Crystal record: Zr2WTi3 (R-3m)

This crystal was built from Zr2WMo3 (R-3m) by replacing Mo by Ti.

r2SCAN: meta-GGA DFT, gave the structure
HSE06: hybrid DFT, relaxed for itself

Computing times, on virtual CPUs of a shared AMD EPYC server
Method | k-points | One run
r2SCAN | 8×8×8 | 41 s on 1 CPU
r2SCAN+rVV10+SOC | 8×8×8 | 60 s on 2 CPUs
HSE06 | 7×7×7 | 54 s on 4 CPUs
PBEsol+DMFT (w2dynamics) | 8×8×8 | not given
One run is the wall time to compute the 6-atom cell from scratch, at fixed geometry with those k-points, plus any analysis of its bands, orbitals and charges, which differs between methods. DMFT's k-points and times are for primitive cells, which can have fewer atoms, and one run covers its bands and all the iterations of its loop.

The plasma energy is the unscreened one, from the bands' slopes on the Fermi surface, which was sampled on a fine grid of its own, and not on the k-mesh. It is not the plasmon's energy, which is shifted by transitions between bands. Among metals that have been measured, Drude fits to optical data mostly come within 10% of such values for simple and noble metals. They are up to about 40% lower for transition metals and their compounds, and lower still for strongly correlated ones. The mean over directions is a root mean square. Spin-orbit coupling can matter with W: in tests on metals with 5d elements, it lowered the plasma energy by 5% typically and 17% at most. The product ρλ of resistivity and mean free path follows from the Fermi surface alone, which was sampled on a fine grid of its own, and not on the k-mesh. It assumes one mean free path λ for all electrons, and gives neither ρ nor λ by itself. The smaller it is, the less resistivity a thin film's or wire's surfaces add. As a guide to real films it is rough: among metals that have been measured, fits to resistivity against thickness match it for some, and are larger for most, at times tenfold. The mean over directions is a harmonic one. Spin-orbit coupling can matter with W: in tests on W and Pt, it raised ρλ by 10 to 25%. HSE06 tends to make a metal's bands too wide and its moments too large, so a GGA is often nearer to measurement.

The crystal is trigonal (R-3m). Its primitive cell in POSCAR format:
Zr2WTi3
1.0
2.8436 1.6417 4.0664
-2.8436 1.6417 4.0664
0 -3.2835 4.0664
Zr Ti W
2 3 1
Direct
0.3761 0.3761 0.3761
0.6239 0.6239 0.6239
0 0 0.5
0.5 0 0
0 0.5 0
0 0 0

At 0 K, PBEsol in a DFT program finds it unstable, with imaginary vibration at the zone centre (down to 39i cm⁻¹). In r2SCAN it is unstable against its elements.

Property | r2SCAN | HSE06
Formation energy (eV/atom) | 0.100 | 0.161
Volume per atom (Å³) | 18.98 | 18.95
Drude plasma energy (mean over directions), in eV | 3.16 | n/a
Resistivity times mean free path, ρλ (mean over directions), in 10⁻¹⁶ Ω m² | 11.06 | n/a

It has no band gap in r2SCAN, and the states at the Fermi level are mainly Ti d and Zr d. It has none in HSE06 either. Dynamical mean-field theory (PBEsol+DMFT in w2dynamics; U = 3.7 eV and J = 0.57 eV on Ti d) describes the paramagnet at 600 K. Such results depend on U and J. The paramagnet is a Fermi liquid. It has a mass enhancement of 1.1 and no large unscreened d moment.